Relaxed structures from a DFT study of C on O's site in HfO2 (Pca21)

They can include metastable forms and reference structures, such as a clean host or a free molecule. Learned potentials proposed many of the starting structures, and made any amorphous part.

A periodic cell (CHf32O63, charge +6), relaxed in HSE06:
96
Lattice="10.4923 0 0 5.2462 -10.0601 0 5.2462 0 -10.1175" pbc="T T T"
Hf 10.635 -8.862 -10.096
Hf 15.904 -8.888 -10.101
Hf 15.939 -3.832 -10.1
Hf 10.576 -3.722 -10.08
O 19.77 -9.855 -8.803
O 14.437 -9.812 -8.844
O 17.228 -5.211 -8.773
O 9.374 -4.902 -8.833
O 14.609 -4.88 -8.801
O 6.622 -0.275 -8.82
O 11.864 -0.187 -8.848
O 13.93 -2.125 -8.468
O 11.18 -7.927 -8.375
O 8.491 -7.278 -8.363
O 6.005 -2.825 -8.379
O 8.664 -2.245 -8.444
O 16.363 -7.892 -8.297
O 11.315 -2.869 -8.329
O 13.701 -7.055 -8.103
O 12.08 -5.454 -8.051
Hf 12.859 -9.002 -7.656
Hf 10.095 -6.394 -7.566
Hf 5.079 -1.199 -7.577
Hf 10.28 -1.156 -7.622
Hf 18.151 -8.959 -7.542
Hf 15.721 -6.205 -7.491
Hf 7.706 -3.789 -7.537
Hf 13.068 -3.529 -7.446
C 12.922 -6.235 -7.27
O 13.704 -5.356 -6.533
O 12.256 -7.04 -6.382
O 11.623 -9.964 -6.274
O 14.231 -9.811 -6.318
O 11.628 -0.212 -6.298
O 3.745 -0.012 -6.252
O 6.335 -5.099 -6.17
O 9.056 -4.891 -6.243
O 14.691 -2.621 -6.098
O 6.961 -2.622 -5.896
O 9.611 -2.15 -5.948
O 17.568 -7.821 -5.848
O 9.645 -7.321 -5.829
O 12.154 -2.949 -5.753
O 14.943 -7.23 -5.666
Hf 8.004 -1.084 -5.055
Hf 15.911 -8.861 -5.023
Hf 13.145 -1.266 -4.987
Hf 10.424 -8.931 -4.937
Hf 7.994 -6.225 -4.948
Hf 5.455 -3.713 -4.861
Hf 10.361 -3.566 -4.757
Hf 13.285 -6.401 -4.604
O 11.859 -5.073 -3.909
O 14.56 -4.94 -3.866
O 9.206 -9.958 -3.752
O 14.476 -9.868 -3.764
O 11.894 -0.16 -3.763
O 6.582 -0.148 -3.764
O 11.568 -7.658 -3.675
O 9.279 -4.939 -3.695
O 6.727 -5.154 -3.601
O 8.81 -2.37 -3.535
O 3.527 -2.323 -3.422
O 6.062 -7.808 -3.269
O 8.799 -7.365 -3.329
O 6.123 -2.745 -3.238
O 11.338 -2.692 -3.222
O 13.987 -7.25 -2.967
Hf 7.696 -8.869 -2.47
Hf 12.937 -8.927 -2.46
Hf 10.399 -6.213 -2.529
Hf 12.974 -3.836 -2.532
Hf 5.084 -1.148 -2.485
Hf 10.342 -1.092 -2.474
Hf 5.206 -6.182 -2.376
Hf 7.787 -3.786 -2.405
O 9.104 -9.866 -1.25
O 11.753 -5.212 -1.283
O 3.888 -4.79 -1.29
O 6.471 -0.157 -1.254
O 14.339 -9.847 -1.242
O 9.149 -4.86 -1.244
O 1.219 -0.158 -1.233
O 6.515 -5.183 -0.954
O 9.712 -2.228 -0.852
O 12.319 -7.828 -0.797
O 1.916 -2.841 -0.781
O 4.497 -2.148 -0.779
O 7.186 -7.843 -0.699
O 9.754 -7.21 -0.731
O 7.115 -2.779 -0.738
O 4.567 -7.158 -0.627
Hf 8.137 -6.168 -0.023
Hf 13.298 -6.171 -0.026
Hf 2.76 -1.177 -0.023
Hf 8.045 -1.126 -0.011

A periodic cell (CHf32O63, charge +5, net moment 1 μB), relaxed in HSE06:
96
Lattice="10.4923 0 0 5.2462 -10.0601 0 5.2462 0 -10.1175" pbc="T T T"
Hf 10.65 -8.893 -10.092
Hf 15.915 -8.894 -10.083
Hf 10.672 -3.807 -10.077
Hf 8.018 -1.109 -10.06
Hf 13.276 -1.136 -10.115
Hf 13.233 -6.206 -10.001
O 17.085 -5.228 -8.922
O 9.183 -4.763 -8.903
O 11.876 -0.164 -8.858
O 19.751 -9.85 -8.833
O 14.477 -9.826 -8.844
O 14.486 -4.803 -8.824
O 6.634 -0.174 -8.827
O 11.851 -5.177 -8.628
O 11.233 -2.767 -8.373
O 11.191 -7.864 -8.307
O 16.434 -7.885 -8.284
O 8.511 -7.184 -8.322
O 5.915 -2.859 -8.304
O 8.595 -2.14 -8.325
O 13.834 -2.116 -8.325
O 13.815 -7.166 -8.23
Hf 10.157 -6.178 -7.799
Hf 12.943 -8.872 -7.638
Hf 18.169 -8.896 -7.569
Hf 15.587 -6.172 -7.602
Hf 7.659 -3.818 -7.62
Hf 13.008 -3.723 -7.585
Hf 5.09 -1.147 -7.584
Hf 10.316 -1.123 -7.615
O 9.089 -9.859 -6.281
O 14.301 -9.751 -6.301
O 6.474 -5.19 -6.303
O 9.166 -4.871 -6.328
O 14.307 -4.83 -6.296
O 11.721 -0.199 -6.319
O 6.48 -0.087 -6.294
O 9.758 -2.061 -5.865
O 12.246 -7.561 -5.786
O 15.115 -7.223 -5.757
C 11.275 -6.603 -5.753
O 12.274 -2.992 -5.791
O 7.165 -2.808 -5.828
O 4.497 -2.187 -5.835
O 7.264 -7.88 -5.744
O 10.029 -7.145 -5.692
Hf 13.25 -1.25 -5.086
Hf 8.054 -1.12 -5.097
Hf 15.969 -8.936 -5.014
Hf 8 -6.15 -4.995
O 11.619 -5.553 -5
Hf 5.469 -3.778 -5.036
Hf 10.588 -9.085 -4.925
Hf 13.698 -6.189 -4.877
Hf 10.423 -3.595 -4.84
O 9.249 -9.947 -3.75
O 14.518 -9.909 -3.774
O 6.657 -0.203 -3.78
O 11.902 -0.248 -3.78
O 6.714 -5.21 -3.719
O 9.334 -4.95 -3.712
O 14.621 -4.834 -3.704
O 8.818 -2.382 -3.498
O 3.417 -2.201 -3.373
O 11.233 -7.874 -3.289
O 8.592 -7.295 -3.285
O 6.065 -2.813 -3.283
O 5.963 -7.922 -3.219
O 11.36 -2.945 -3.171
O 13.89 -7.2 -3.142
Hf 7.681 -8.923 -2.487
Hf 12.944 -8.898 -2.493
Hf 7.746 -3.843 -2.471
Hf 5.095 -1.203 -2.5
Hf 10.343 -1.18 -2.498
Hf 10.226 -6.342 -2.387
Hf 5.18 -6.239 -2.377
Hf 13.167 -3.603 -2.197
O 11.761 -5.176 -1.496
O 14.346 -9.881 -1.266
O 6.466 -0.193 -1.253
O 9.115 -9.9 -1.233
O 3.889 -4.911 -1.225
O 9.056 -4.889 -1.2
O 1.221 -0.219 -1.235
O 6.486 -5.198 -1.129
O 4.328 -2.354 -0.92
O 12.348 -7.868 -0.764
O 7.099 -2.788 -0.768
O 9.703 -2.221 -0.799
O 7.147 -7.884 -0.711
O 4.534 -7.192 -0.611
O 9.725 -7.207 -0.632
O 1.848 -2.821 -0.565
Hf 13.22 -6.201 -0.058
Hf 10.602 -3.874 -0.017

A periodic cell (CHf32O63, charge +4), relaxed in HSE06:
96
Lattice="10.4923 0 0 5.2462 -10.0601 0 5.2462 0 -10.1175" pbc="T T T"
Hf 10.663 -8.895 -10.099
Hf 15.922 -8.881 -10.092
Hf 10.677 -3.814 -10.087
Hf 8.031 -1.103 -10.061
Hf 13.282 -1.141 -10.11
Hf 13.257 -6.202 -10.036
O 17.095 -5.227 -8.919
O 9.197 -4.746 -8.889
O 11.885 -0.16 -8.857
O 19.764 -9.854 -8.838
O 14.488 -9.819 -8.847
O 14.5 -4.801 -8.828
O 6.647 -0.17 -8.825
O 11.871 -5.164 -8.695
O 11.228 -2.77 -8.368
O 11.198 -7.871 -8.324
O 16.43 -7.883 -8.281
O 8.518 -7.178 -8.3
O 13.817 -7.162 -8.256
O 5.92 -2.857 -8.303
O 8.591 -2.128 -8.314
O 13.832 -2.118 -8.313
Hf 10.22 -6.176 -7.777
Hf 12.937 -8.85 -7.62
Hf 18.179 -8.883 -7.574
Hf 15.578 -6.175 -7.598
Hf 7.672 -3.823 -7.617
Hf 13.002 -3.736 -7.597
Hf 5.098 -1.146 -7.582
Hf 10.318 -1.12 -7.612
O 9.092 -9.854 -6.29
O 14.303 -9.761 -6.303
O 6.464 -5.19 -6.313
O 9.143 -4.835 -6.314
O 14.283 -4.845 -6.297
O 11.722 -0.2 -6.32
O 6.478 -0.082 -6.295
C 11.245 -6.477 -5.853
O 12.212 -7.559 -5.77
O 15.086 -7.229 -5.759
O 12.283 -3 -5.796
O 7.155 -2.807 -5.819
O 4.495 -2.188 -5.831
O 9.769 -2.064 -5.849
O 7.242 -7.883 -5.742
O 9.975 -7.135 -5.648
Hf 13.255 -1.235 -5.095
Hf 8.052 -1.124 -5.092
Hf 15.96 -8.93 -5.021
Hf 8.014 -6.154 -5.021
Hf 5.455 -3.794 -5.039
Hf 10.605 -9.023 -4.947
Hf 13.631 -6.203 -4.876
Hf 10.445 -3.624 -4.851
O 11.577 -5.59 -4.81
O 9.247 -9.919 -3.772
O 14.517 -9.899 -3.775
O 6.66 -0.203 -3.785
O 11.897 -0.249 -3.784
O 6.683 -5.216 -3.746
O 9.28 -4.911 -3.71
O 14.577 -4.825 -3.705
O 8.789 -2.348 -3.461
O 3.4 -2.174 -3.364
O 8.571 -7.261 -3.262
O 6.039 -2.821 -3.279
O 5.953 -7.928 -3.214
O 11.206 -7.929 -3.206
O 11.348 -2.955 -3.163
O 13.876 -7.201 -3.141
Hf 7.688 -8.917 -2.5
Hf 12.945 -8.907 -2.486
Hf 7.729 -3.852 -2.489
Hf 5.093 -1.178 -2.52
Hf 10.341 -1.181 -2.501
Hf 10.244 -6.31 -2.44
Hf 5.168 -6.234 -2.402
Hf 13.173 -3.609 -2.207
O 11.776 -5.178 -1.493
O 14.354 -9.888 -1.266
O 6.47 -0.203 -1.251
O 9.122 -9.89 -1.242
O 6.493 -5.203 -1.166
O 3.902 -4.905 -1.216
O 9.072 -4.87 -1.212
O 1.233 -0.22 -1.24
O 4.347 -2.338 -0.92
O 7.12 -2.801 -0.757
O 9.731 -2.206 -0.774
O 7.169 -7.89 -0.712
O 12.393 -7.89 -0.723
O 9.763 -7.184 -0.658
O 4.555 -7.191 -0.622
O 1.87 -2.825 -0.563
Hf 13.246 -6.205 -0.03
Hf 10.619 -3.876 -0.021

A periodic cell (CHf32O63, charge +3, net moment 1 μB), relaxed in HSE06:
96
Lattice="10.4923 0 0 5.2462 -10.0601 0 5.2462 0 -10.1175" pbc="T T T"
Hf 13.283 -6.19 -10.112
O 14.488 -9.85 -8.894
O 19.749 -9.839 -8.865
O 17.108 -5.211 -8.869
O 9.198 -4.757 -8.934
O 14.505 -4.81 -8.863
O 6.63 -0.191 -8.886
O 11.869 -0.175 -8.885
O 11.874 -5.188 -8.752
O 11.201 -7.893 -8.364
O 16.422 -7.887 -8.311
O 8.53 -7.184 -8.333
O 13.822 -7.199 -8.342
O 5.942 -2.838 -8.328
O 11.207 -2.821 -8.336
O 8.561 -2.137 -8.312
O 13.829 -2.118 -8.35
Hf 10.217 -6.189 -7.841
Hf 12.961 -8.909 -7.699
Hf 13.006 -3.752 -7.664
Hf 18.163 -8.894 -7.613
Hf 15.547 -6.195 -7.591
Hf 7.676 -3.831 -7.614
Hf 5.084 -1.138 -7.621
Hf 10.305 -1.141 -7.632
O 14.308 -9.798 -6.353
O 9.187 -4.884 -6.369
O 9.079 -9.861 -6.313
O 6.446 -5.188 -6.321
O 14.227 -4.864 -6.338
O 11.718 -0.203 -6.345
O 6.473 -0.144 -6.339
C 11.41 -6.668 -5.998
O 12.293 -7.735 -5.864
O 7.252 -7.861 -5.797
O 10.119 -7.154 -5.764
O 15.044 -7.196 -5.766
O 12.333 -3.028 -5.822
O 7.179 -2.845 -5.795
O 4.496 -2.184 -5.839
O 9.791 -2.097 -5.808
Hf 15.939 -8.879 -5.069
Hf 5.436 -3.807 -5.056
Hf 13.244 -1.232 -5.083
Hf 8.055 -1.143 -5.096
Hf 10.602 -9.081 -4.977
Hf 8.003 -6.136 -5.045
Hf 13.435 -6.147 -4.903
Hf 10.562 -3.704 -4.915
O 11.922 -5.118 -3.855
O 9.242 -9.958 -3.796
O 14.503 -9.832 -3.824
O 6.699 -5.205 -3.778
O 9.272 -4.861 -3.788
O 14.606 -4.842 -3.781
O 6.638 -0.205 -3.815
O 11.9 -0.183 -3.82
O 8.626 -7.254 -3.365
O 5.959 -7.875 -3.268
O 11.225 -7.885 -3.321
O 5.967 -2.851 -3.266
O 3.331 -2.213 -3.313
O 8.62 -2.192 -3.335
O 13.853 -7.18 -3.182
O 11.196 -2.792 -3.234
Hf 7.689 -8.875 -2.54
Hf 12.924 -8.876 -2.529
Hf 5.131 -6.2 -2.463
Hf 10.314 -6.227 -2.538
Hf 7.715 -3.817 -2.508
Hf 12.954 -3.837 -2.513
Hf 5.061 -1.208 -2.501
Hf 10.303 -1.103 -2.528
O 9.073 -9.869 -1.286
O 14.325 -9.829 -1.284
O 11.689 -5.211 -1.304
O 3.831 -4.83 -1.299
O 9.08 -4.837 -1.274
O 1.211 -0.17 -1.283
O 6.454 -0.17 -1.294
O 6.471 -5.183 -1.215
O 7.142 -7.85 -0.771
O 12.376 -7.868 -0.757
O 9.75 -7.197 -0.768
O 9.758 -2.145 -0.755
O 1.899 -2.858 -0.733
O 7.146 -2.813 -0.741
O 4.506 -2.167 -0.744
O 4.541 -7.138 -0.65
Hf 13.219 -6.163 -0.057
Hf 5.405 -8.865 -0.023
Hf 10.644 -8.869 -0.02
Hf 5.41 -3.803 -0.007
Hf 10.642 -3.834 -0.025
Hf 2.765 -1.17 -0.025
Hf 8.028 -1.123 -0.033

A periodic cell (CHf32O63, charge +2), relaxed in HSE06:
96
Lattice="10.4923 0 0 5.2462 -10.0601 0 5.2462 0 -10.1175" pbc="T T T"
Hf 10.681 -8.87 -10.095
Hf 13.266 -6.19 -10.059
Hf 10.657 -3.807 -10.088
Hf 8.034 -1.149 -10.114
O 14.514 -9.85 -8.878
O 19.764 -9.848 -8.862
O 17.133 -5.212 -8.908
O 9.263 -4.8 -8.862
O 14.526 -4.807 -8.861
O 6.651 -0.164 -8.851
O 11.894 -0.177 -8.867
O 11.905 -5.2 -8.673
O 5.929 -2.84 -8.36
O 16.472 -7.877 -8.312
O 8.614 -7.162 -8.25
O 13.82 -7.194 -8.273
O 11.211 -2.841 -8.298
O 8.571 -2.152 -8.324
O 13.813 -2.12 -8.319
O 11.197 -7.866 -8.236
Hf 12.964 -8.892 -7.571
Hf 18.207 -8.88 -7.601
Hf 15.567 -6.192 -7.617
Hf 10.302 -6.131 -7.633
Hf 7.649 -3.817 -7.606
Hf 13.002 -3.747 -7.568
Hf 5.093 -1.147 -7.617
Hf 10.317 -1.138 -7.623
O 14.391 -9.866 -6.355
O 9.155 -9.802 -6.318
O 6.384 -5.19 -6.321
O 8.967 -4.852 -6.34
O 14.235 -4.914 -6.328
O 6.476 -0.254 -6.329
O 11.77 -0.213 -6.334
O 4.459 -2.216 -5.857
O 7.296 -7.888 -5.768
O 15.146 -7.247 -5.804
O 12.332 -2.98 -5.754
O 7.123 -2.857 -5.772
O 9.742 -2.125 -5.848
O 12.559 -8.124 -5.642
O 10.246 -6.872 -5.557
C 11.308 -5.812 -5.549
Hf 15.956 -8.935 -5.051
Hf 8.038 -1.151 -5.091
Hf 13.293 -1.182 -5.083
Hf 10.73 -8.951 -5.01
Hf 13.438 -6.381 -5.046
Hf 7.946 -6.131 -5.022
Hf 5.367 -3.841 -5.04
Hf 10.469 -3.751 -4.988
O 11.672 -5.445 -4.183
O 9.264 -9.901 -3.816
O 14.527 -9.88 -3.811
O 6.604 -5.223 -3.763
O 14.467 -4.858 -3.777
O 9.182 -4.844 -3.757
O 6.637 -0.216 -3.795
O 11.898 -0.232 -3.793
O 8.559 -7.236 -3.295
O 3.334 -2.164 -3.281
O 8.61 -2.208 -3.31
O 11.176 -7.955 -3.166
O 5.949 -7.9 -3.247
O 13.835 -7.201 -3.164
O 5.929 -2.864 -3.243
O 11.204 -2.939 -3.2
Hf 7.684 -8.905 -2.524
Hf 12.948 -8.901 -2.512
Hf 10.228 -6.27 -2.509
Hf 5.083 -6.206 -2.473
Hf 7.675 -3.833 -2.498
Hf 12.996 -3.798 -2.486
Hf 5.073 -1.158 -2.52
Hf 10.321 -1.179 -2.52
O 11.724 -5.226 -1.433
O 9.092 -9.863 -1.277
O 14.354 -9.869 -1.277
O 9.063 -4.856 -1.252
O 1.217 -0.191 -1.259
O 6.475 -0.192 -1.267
O 6.456 -5.209 -1.183
O 3.846 -4.831 -1.249
O 7.169 -7.879 -0.711
O 12.433 -7.899 -0.691
O 4.559 -7.176 -0.661
O 9.766 -7.181 -0.689
O 1.939 -2.865 -0.725
O 7.16 -2.837 -0.712
O 4.526 -2.166 -0.734
O 9.775 -2.177 -0.738
Hf 10.655 -3.872 -0.056
Hf 10.676 -8.877 0
Hf 13.291 -6.199 -0.005
Hf 8.04 -1.142 -0.015

A periodic cell (CHf32O63, charge +1, net moment 1 μB), relaxed in HSE06:
96
Lattice="10.4923 0 0 5.2462 -10.0601 0 5.2462 0 -10.1175" pbc="T T T"
Hf 10.674 -8.887 -10.088
Hf 15.924 -8.885 -10.11
Hf 10.663 -3.823 -10.061
Hf 8.042 -1.164 -10.109
Hf 13.285 -1.175 -10.097
Hf 13.249 -6.188 -10.035
O 14.518 -9.85 -8.867
O 17.143 -5.216 -8.944
O 14.536 -4.831 -8.868
O 11.904 -0.172 -8.857
O 19.774 -9.878 -8.85
O 9.275 -4.827 -8.828
O 6.656 -0.184 -8.847
O 11.902 -5.201 -8.686
O 5.944 -2.868 -8.351
O 11.198 -7.87 -8.274
O 16.477 -7.88 -8.332
O 8.591 -7.179 -8.292
O 13.83 -7.182 -8.254
O 11.212 -2.827 -8.297
O 8.581 -2.158 -8.323
O 13.812 -2.168 -8.282
Hf 12.942 -8.878 -7.581
Hf 18.209 -8.879 -7.577
Hf 15.611 -6.178 -7.643
Hf 7.685 -3.841 -7.618
Hf 5.084 -1.189 -7.591
Hf 10.321 -1.133 -7.614
Hf 10.303 -6.182 -7.518
Hf 12.953 -3.809 -7.476
O 9.108 -9.869 -6.328
O 14.346 -9.833 -6.339
O 6.482 -5.228 -6.348
O 9.02 -4.809 -6.297
O 14.416 -4.84 -6.329
O 6.458 -0.208 -6.323
O 11.731 -0.196 -6.334
C 11.722 -5.299 -5.874
O 7.201 -7.927 -5.757
O 15.16 -7.243 -5.835
O 7.147 -2.844 -5.802
O 4.517 -2.19 -5.786
O 9.743 -2.068 -5.835
O 12.474 -7.99 -5.71
O 9.784 -7.192 -5.749
O 12.352 -2.834 -5.736
Hf 10.665 -8.883 -5.05
Hf 13.511 -6.341 -5.1
Hf 8.014 -6.213 -5.052
Hf 5.435 -3.854 -5.059
Hf 13.302 -1.159 -5.067
Hf 8.008 -1.128 -5.085
Hf 15.941 -8.939 -5.05
Hf 10.446 -3.698 -4.987
O 11.795 -5.283 -4.436
O 9.273 -9.862 -3.796
O 14.507 -9.885 -3.795
O 6.634 -5.229 -3.772
O 14.505 -4.847 -3.778
O 6.645 -0.193 -3.778
O 11.885 -0.23 -3.785
O 9.238 -4.879 -3.746
O 8.631 -2.246 -3.341
O 5.932 -7.911 -3.233
O 11.191 -7.886 -3.225
O 8.523 -7.231 -3.236
O 13.834 -7.191 -3.205
O 5.954 -2.855 -3.245
O 11.208 -2.924 -3.184
O 3.336 -2.137 -3.24
Hf 7.674 -8.913 -2.508
Hf 12.943 -8.886 -2.517
Hf 10.212 -6.289 -2.48
Hf 5.094 -6.204 -2.486
Hf 7.678 -3.856 -2.505
Hf 13.008 -3.792 -2.498
Hf 5.085 -1.156 -2.522
Hf 10.31 -1.179 -2.513
O 11.712 -5.211 -1.49
O 9.089 -9.871 -1.266
O 14.329 -9.887 -1.267
O 1.209 -0.203 -1.252
O 6.469 -0.185 -1.256
O 6.452 -5.22 -1.182
O 9.049 -4.86 -1.238
O 3.848 -4.835 -1.241
O 7.169 -7.895 -0.688
O 12.408 -7.878 -0.722
O 4.551 -7.207 -0.699
O 9.759 -7.189 -0.683
O 1.947 -2.878 -0.719
O 7.161 -2.846 -0.72
O 4.543 -2.17 -0.72
O 9.775 -2.184 -0.73
Hf 10.652 -3.878 -0.058
Hf 13.321 -6.219 -0.003

A periodic cell (CHf32O63), relaxed in HSE06:
96
Lattice="10.4923 0 0 5.2462 -10.0601 0 5.2462 0 -10.1175" pbc="T T T"
Hf 10.674 -8.888 -10.079
Hf 13.268 -6.185 -10.051
Hf 18.584 -6.227 -10.112
Hf 10.672 -3.83 -10.058
Hf 8.044 -1.175 -10.111
Hf 13.291 -1.19 -10.073
O 14.52 -9.85 -8.866
O 17.154 -5.219 -8.948
O 14.55 -4.853 -8.886
O 11.907 -0.171 -8.853
O 19.779 -9.879 -8.845
O 9.28 -4.824 -8.832
O 6.659 -0.195 -8.848
O 11.908 -5.207 -8.711
O 11.197 -7.891 -8.263
O 16.467 -7.884 -8.335
O 8.574 -7.189 -8.296
O 13.829 -7.186 -8.261
O 5.949 -2.877 -8.346
O 11.207 -2.828 -8.291
O 8.577 -2.157 -8.317
O 13.81 -2.167 -8.256
Hf 12.94 -8.882 -7.578
Hf 18.21 -8.874 -7.579
Hf 15.615 -6.181 -7.646
Hf 7.697 -3.852 -7.623
Hf 5.07 -1.206 -7.586
Hf 10.326 -1.132 -7.612
Hf 10.343 -6.182 -7.483
Hf 12.907 -3.854 -7.401
O 6.5 -5.237 -6.357
O 9.109 -9.863 -6.327
O 14.347 -9.838 -6.335
O 9.027 -4.817 -6.307
O 14.463 -4.819 -6.345
O 6.465 -0.224 -6.325
O 11.719 -0.176 -6.33
C 11.725 -5.3 -5.994
O 7.183 -7.921 -5.757
O 15.146 -7.234 -5.842
O 7.157 -2.852 -5.795
O 4.532 -2.171 -5.757
O 9.739 -2.076 -5.835
O 12.484 -8.012 -5.696
O 9.746 -7.23 -5.731
O 12.356 -2.761 -5.714
Hf 10.682 -8.886 -5.05
Hf 13.479 -6.301 -5.125
Hf 8.016 -6.211 -5.061
Hf 5.446 -3.852 -5.069
Hf 8.012 -1.133 -5.076
Hf 13.307 -1.126 -5.052
Hf 15.928 -8.918 -5.048
Hf 10.501 -3.723 -5.033
O 11.757 -5.322 -4.401
O 14.509 -9.879 -3.791
O 9.277 -9.847 -3.781
O 6.62 -5.229 -3.78
O 9.224 -4.854 -3.77
O 14.486 -4.829 -3.796
O 6.646 -0.205 -3.771
O 11.884 -0.214 -3.777
O 8.604 -2.215 -3.302
O 5.927 -7.903 -3.224
O 11.181 -7.907 -3.21
O 8.513 -7.211 -3.226
O 13.817 -7.181 -3.212
O 5.943 -2.862 -3.237
O 11.194 -2.926 -3.191
O 3.327 -2.126 -3.217
Hf 7.673 -8.899 -2.499
Hf 12.945 -8.882 -2.517
Hf 10.23 -6.266 -2.53
Hf 5.073 -6.197 -2.504
Hf 7.677 -3.853 -2.516
Hf 12.988 -3.808 -2.53
Hf 5.086 -1.157 -2.515
Hf 10.303 -1.182 -2.512
O 11.71 -5.214 -1.488
O 9.081 -9.874 -1.261
O 14.324 -9.893 -1.259
O 9.06 -4.851 -1.258
O 3.849 -4.832 -1.252
O 6.456 -5.225 -1.197
O 1.204 -0.201 -1.25
O 6.464 -0.183 -1.25
O 7.175 -7.9 -0.677
O 12.419 -7.881 -0.716
O 4.561 -7.209 -0.708
O 9.77 -7.186 -0.709
O 1.949 -2.881 -0.728
O 7.169 -2.853 -0.717
O 4.555 -2.167 -0.703
O 9.787 -2.184 -0.715
Hf 10.66 -3.887 -0.061
Hf 10.675 -8.876 0

A periodic cell (CHf32O63, charge -2), relaxed in HSE06:
96
Lattice="10.4923 0 0 5.2462 -10.0601 0 5.2462 0 -10.1175" pbc="T T T"
Hf 10.666 -8.88 -10.092
Hf 15.911 -8.886 -10.104
Hf 18.541 -6.211 -10.097
Hf 15.901 -3.857 -10.091
Hf 8.047 -1.169 -10.1
Hf 13.29 -1.2 -10.081
O 11.891 -5.208 -8.958
O 14.526 -4.876 -8.867
O 9.276 -4.807 -8.856
O 11.923 -0.163 -8.851
O 14.542 -9.887 -8.845
O 19.783 -9.86 -8.845
O 17.152 -5.217 -8.842
O 6.665 -0.189 -8.847
O 11.221 -2.813 -8.397
O 11.205 -7.9 -8.293
O 16.434 -7.888 -8.308
O 8.538 -7.206 -8.327
O 13.826 -7.221 -8.335
O 5.95 -2.872 -8.288
O 8.569 -2.165 -8.303
O 13.84 -2.155 -8.309
Hf 12.938 -8.874 -7.561
Hf 18.196 -8.87 -7.581
Hf 10.376 -6.154 -7.552
Hf 15.568 -6.197 -7.584
Hf 7.715 -3.866 -7.583
Hf 5.056 -1.191 -7.578
Hf 10.339 -1.198 -7.573
Hf 12.882 -3.941 -7.531
O 9.073 -9.878 -6.325
O 14.33 -9.878 -6.321
O 6.478 -5.24 -6.328
C 11.752 -5.246 -6.308
O 9.032 -4.865 -6.32
O 14.434 -4.78 -6.332
O 6.461 -0.216 -6.323
O 11.685 -0.155 -6.324
O 7.139 -7.891 -5.772
O 9.735 -7.269 -5.78
O 15.013 -7.2 -5.808
O 7.162 -2.87 -5.772
O 12.385 -2.744 -5.81
O 9.767 -2.19 -5.816
O 12.444 -7.978 -5.71
O 4.557 -2.141 -5.742
Hf 10.677 -8.89 -5.057
Hf 15.886 -8.874 -5.064
Hf 8.048 -6.217 -5.062
Hf 13.236 -6.148 -5.1
Hf 5.421 -3.864 -5.072
Hf 10.71 -3.912 -5.083
Hf 8.053 -1.186 -5.066
Hf 13.283 -1.156 -5.051
O 9.281 -9.854 -3.778
O 14.523 -9.878 -3.792
O 6.642 -5.223 -3.819
O 9.277 -4.864 -3.796
O 14.51 -4.826 -3.797
O 6.657 -0.213 -3.783
O 11.896 -0.179 -3.791
O 11.912 -5.221 -3.687
O 5.947 -7.886 -3.252
O 8.586 -2.18 -3.26
O 11.185 -7.901 -3.236
O 8.565 -7.197 -3.224
O 13.818 -7.211 -3.197
O 5.949 -2.866 -3.242
O 11.222 -2.845 -3.211
O 3.327 -2.157 -3.24
Hf 7.699 -3.869 -2.553
Hf 7.694 -8.885 -2.523
Hf 12.941 -8.888 -2.522
Hf 5.048 -6.206 -2.544
Hf 10.335 -6.198 -2.521
Hf 12.94 -3.841 -2.499
Hf 5.079 -1.173 -2.528
Hf 10.321 -1.179 -2.522
O 9.075 -9.865 -1.256
O 14.317 -9.88 -1.253
O 6.464 -5.221 -1.316
O 3.839 -4.847 -1.263
O 9.083 -4.835 -1.271
O 1.209 -0.19 -1.258
O 6.443 -0.186 -1.254
O 11.696 -5.214 -1.218
O 7.173 -2.854 -0.762
O 7.166 -7.897 -0.719
O 12.41 -7.888 -0.716
O 4.557 -7.194 -0.705
O 9.797 -7.203 -0.723
O 1.925 -2.862 -0.68
O 4.533 -2.169 -0.735
O 9.798 -2.17 -0.714
Hf 8.044 -6.205 -0.012
Hf 5.429 -3.861 -0.023
